Relaxed structures: Y2GeCl2

One point defect at a time was put into a sheet of Y2GeCl2: Y vacancy; Cl-on-Ge antisite. The perfect cell has 45 atoms. Its lattice was held, and the atoms relaxed.

A neutral Y vacancy in a sheet of Y2GeCl2, 45-atom cell, relaxed in r2SCAN:
44
Lattice="6.1208 10.6015 0 -12.2415 0 0 0 0 19.3642" pbc="T T F"
Cl -4.456 2.572 6.358
Cl 0.375 2.572 6.358
Cl 4.081 8.99 6.358
Cl -2.04 5.884 6.523
Cl -4.086 9.427 6.523
Cl 0.005 9.427 6.523
Cl -8.161 2.382 6.555
Cl -6.143 5.877 6.555
Cl 2.063 5.877 6.555
Y -10.261 1.225 8.01
Y -6.061 1.225 8.01
Y -4.091 4.637 8.01
Y 0.011 4.637 8.01
Y -6.191 8.274 8.01
Y 2.11 8.274 8.01
Y -8.161 4.712 8.1
Y -2.04 8.246 8.053
Ge -3.917 0.094 9.639
Ge -0.163 0.094 9.639
Ge -2.04 3.345 9.639
Ge -8.161 0.016 9.67
Ge -6.108 3.527 9.735
Ge 2.028 3.527 9.735
Ge -4.095 7.059 9.67
Ge 0.014 7.059 9.67
Ge 4.081 7.082 9.735
Y -8.161 2.356 11.316
Y -6.12 5.89 11.316
Y -2.04 5.872 11.273
Y 2.04 5.89 11.316
Y -4.096 9.433 11.273
Y 0.016 9.433 11.273
Y -4.098 2.366 11.403
Y 0.017 2.366 11.403
Y 4.081 9.404 11.403
Cl -2.04 8.246 12.796
Cl -10.186 1.138 12.893
Cl -6.136 1.138 12.893
Cl -8.161 4.712 12.9
Cl -4.054 4.745 12.893
Cl -0.026 4.745 12.893
Cl -6.079 8.252 12.893
Cl 1.998 8.252 12.893
Cl -2.04 1.178 12.955

A neutral Y vacancy in a sheet of Y2GeCl2, 45-atom cell, relaxed in PBEsol:
44
Lattice="6.0242 10.4343 0 -12.0485 0 0 0 0 19.3642" pbc="T T F"
Cl -4.396 2.538 6.362
Cl 0.38 2.538 6.362
Cl 4.016 8.836 6.362
Cl -2.008 5.778 6.54
Cl -4.033 9.284 6.54
Cl 0.017 9.284 6.54
Cl -8.032 2.347 6.59
Cl -6.049 5.782 6.59
Cl 2.033 5.782 6.59
Y -10.107 1.201 8.018
Y -5.957 1.201 8.018
Y -4.019 4.559 8.018
Y 0.003 4.559 8.018
Y -2.008 8.116 8.043
Y -6.094 8.153 8.018
Y 2.077 8.153 8.018
Y -8.032 4.637 8.119
Ge -3.749 0.154 9.623
Ge -0.267 0.154 9.623
Ge -2.008 3.17 9.623
Ge -8.032 0.025 9.651
Ge -5.999 3.464 9.747
Ge 1.983 3.464 9.747
Ge -4.038 6.944 9.651
Ge 0.022 6.944 9.651
Ge 4.016 6.985 9.747
Y -2.008 5.755 11.226
Y -4.053 9.296 11.226
Y 0.036 9.296 11.226
Y -8.032 2.312 11.322
Y -6.018 5.8 11.322
Y 2.002 5.8 11.322
Y -4.036 2.33 11.45
Y 0.02 2.33 11.45
Y 4.016 9.252 11.45
Cl -2.008 8.116 12.71
Cl -10.017 1.099 12.875
Cl -6.047 1.099 12.875
Cl -8.032 4.637 12.883
Cl -3.976 4.688 12.875
Cl -0.04 4.688 12.875
Cl -5.961 8.126 12.875
Cl 1.944 8.126 12.875
Cl -2.008 1.159 12.985

A neutral Cl-on-Ge antisite in a sheet of Y2GeCl2, 45-atom cell, relaxed in r2SCAN:
45
Lattice="6.1208 10.6015 0 -12.2415 0 0 0 0 19.3642" pbc="T T F"
Cl -8.16 2.357 6.465
Cl -4.082 2.357 6.465
Cl -6.121 5.888 6.465
Cl -2.046 5.886 6.494
Cl 2.046 5.886 6.494
Cl 0 9.43 6.494
Cl 0 2.234 6.583
Cl -4.186 9.484 6.583
Cl 4.186 9.484 6.583
Y -6.121 1.186 8.085
Y -10.058 1.261 8.053
Y -2.183 1.261 8.053
Y -8.154 4.708 8.085
Y -4.088 4.708 8.085
Y 0 4.722 8.071
Y -6.121 8.08 8.053
Y -2.032 8.241 8.071
Y 2.032 8.241 8.071
Ge -8.173 0 9.682
Ge -4.069 0 9.682
Cl 0 0 9.682
Ge -6.121 3.534 9.685
Ge -2.034 3.524 9.682
Ge 2.034 3.524 9.682
Ge -4.086 7.078 9.682
Ge 0 7.068 9.679
Ge 4.086 7.078 9.682
Y -8.152 2.361 11.293
Y -4.089 2.361 11.293
Y 0 2.521 11.311
Y -6.121 5.88 11.293
Y -2.033 5.894 11.279
Y 2.033 5.894 11.279
Y -3.937 9.341 11.311
Y 3.937 9.341 11.311
Y 0 9.415 11.279
Cl -10.307 1.117 12.782
Cl -1.935 1.117 12.782
Cl -6.121 8.367 12.782
Cl -6.121 1.171 12.87
Cl -8.167 4.715 12.87
Cl -4.075 4.715 12.87
Cl 0 4.713 12.899
Cl -2.039 8.245 12.899
Cl 2.039 8.245 12.899

A neutral Cl-on-Ge antisite in a sheet of Y2GeCl2, 45-atom cell, relaxed in PBEsol:
45
Lattice="6.0242 10.4343 0 -12.0485 0 0 0 0 19.3642" pbc="T T F"
Cl -8.044 2.312 6.491
Cl -4.004 2.312 6.491
Cl -6.024 5.811 6.491
Cl -2.014 5.793 6.513
Cl 2.014 5.793 6.513
Cl 0 9.282 6.513
Cl 0 2.21 6.594
Cl -4.11 9.329 6.594
Cl 4.11 9.329 6.594
Y -9.922 1.228 8.073
Y -6.024 1.17 8.074
Y -2.126 1.228 8.073
Y -8.023 4.632 8.074
Y -4.026 4.632 8.074
Y 0 4.644 8.069
Y -6.024 7.979 8.073
Y -2.002 8.112 8.069
Y 2.002 8.112 8.069
Ge -8.032 0 9.682
Ge -4.016 0 9.682
Cl 0 0 9.682
Ge -6.024 3.478 9.684
Ge -2.008 3.478 9.682
Ge 2.008 3.478 9.682
Ge -4.016 6.956 9.682
Ge 0 6.956 9.681
Ge 4.016 6.956 9.682
Y -8.026 2.322 11.296
Y -4.022 2.322 11.296
Y 0 2.455 11.291
Y -6.024 5.79 11.296
Y -1.999 5.802 11.29
Y 1.999 5.802 11.29
Y -3.898 9.207 11.291
Y 3.898 9.207 11.291
Y 0 9.264 11.29
Cl -10.135 1.105 12.77
Cl -1.914 1.105 12.77
Cl -6.024 8.224 12.77
Cl -6.024 1.153 12.851
Cl -8.038 4.641 12.851
Cl -4.01 4.641 12.851
Cl 0 4.624 12.873
Cl -2.02 8.122 12.873
Cl 2.02 8.122 12.873
